Relaxed structures: NaCo5O3F5

One point defect at a time was put into NaCo5O3F5: O vacancy (site 3 of 3); Co vacancy (next to 4 F and 2 O); H interstitial. The perfect cell has 28 atoms. Its lattice was held, and the atoms relaxed.

A neutral O vacancy (site 3 of 3) in NaCo5O3F5 (Cm), 28-atom cell, spin-polarized, not the ground state, relaxed in PBE:
27
Lattice="-5.994 0 0 2.997 2.9447 -4.4006 -2.997 -9.5284 -4.4011" pbc="T T T"
Co 0 -6.247 -8.544
O 0 -4.662 -7.514
Co -2.997 -6.512 -6.927
Na -5.994 -8.014 -5.568
F -4.47 -6.391 -5.583
F -1.524 -6.391 -5.583
Co -5.994 -4.913 -5.47
Na 0 -1.835 -5.533
F -1.523 -0.218 -5.531
F 1.523 -0.218 -5.531
F -4.431 -3.42 -5.406
F -1.563 -3.42 -5.406
Co -2.997 -2.998 -4.009
O 0 1.369 -3.503
O -5.994 -5.2 -3.439
F -2.997 1.389 -3.386
F -2.997 -4.85 -3.306
O 0 -1.625 -3.259
Co -4.662 -0.181 -3.341
Co -1.332 -0.181 -3.341
Co -7.332 -6.587 -3.183
Co -4.656 -6.587 -3.183
O -2.997 -1.374 -3.055
Co -5.994 -3.376 -2.604
Co -2.997 -1.617 -1.081
F -4.556 -0.045 -1.132
F -1.438 -0.045 -1.132

A neutral Co vacancy (next to 4 F and 2 O) in NaCo5O3F5 (Cm), 28-atom cell, spin-polarized, not the ground state, relaxed in PBE:
27
Lattice="-5.994 0 0 2.997 2.9447 -4.4006 -2.997 -9.5284 -4.4011" pbc="T T T"
Co -0.025 -6.211 -8.595
O -0.062 -4.559 -7.717
O -2.852 -4.875 -7.635
Co -2.912 -6.531 -6.744
Na -5.944 -7.941 -5.592
F -4.397 -6.448 -5.55
F -4.461 -3.404 -5.494
Na -0.055 -1.94 -5.506
F -1.526 -0.201 -5.497
F 1.466 -0.243 -5.536
F -1.538 -6.51 -5.391
F -1.637 -3.394 -5.324
Co -3.104 -3.001 -4.159
Co -4.651 -0.189 -3.356
Co -1.355 -0.174 -3.353
O 0.022 1.331 -3.442
F -3.004 1.449 -3.41
Co -4.607 -6.42 -3.253
F -3.264 -4.87 -3.296
Co -7.362 -6.585 -3.223
O -0.019 -1.614 -3.207
O -6.005 -5.148 -3.097
O -3.028 -1.393 -3.064
Co -6.02 -3.372 -2.656
F -1.461 -0.077 -1.13
F -4.518 -0.039 -1.077
Co -3.015 -1.653 -1.037

A neutral H interstitial in NaCo5O3F5 (Cm), 28-atom cell, spin-polarized, not the ground state, relaxed in PBE:
29
Lattice="-5.994 0 0 2.997 2.9447 -4.4006 -2.997 -9.5284 -4.4011" pbc="T T T"
Co 0 -6.209 -8.496
O -2.997 -4.944 -7.637
O 0 -4.694 -7.414
Co -2.997 -6.616 -6.861
Na -5.994 -8.084 -5.532
F -4.465 -6.483 -5.458
F -1.529 -6.483 -5.458
Co -5.994 -4.927 -5.484
F -1.536 -0.238 -5.505
F 1.536 -0.238 -5.505
F -4.423 -3.377 -5.423
F -1.571 -3.377 -5.423
Na 0 -1.844 -5.425
Co -2.997 -2.989 -3.997
O -5.994 -5.088 -3.55
O 0 1.295 -3.484
Co -4.572 -0.107 -3.371
Co -1.422 -0.107 -3.371
F -2.997 1.412 -3.383
F -2.997 -4.869 -3.252
Co -7.351 -6.515 -3.238
Co -4.637 -6.515 -3.238
O 0 -1.599 -2.976
O -2.997 -1.355 -3.038
Co -5.994 -3.552 -2.542
H 0 -1.349 -2.026
Co -2.997 -1.642 -1.057
F -4.59 -0.104 -1.095
F -1.404 -0.104 -1.095
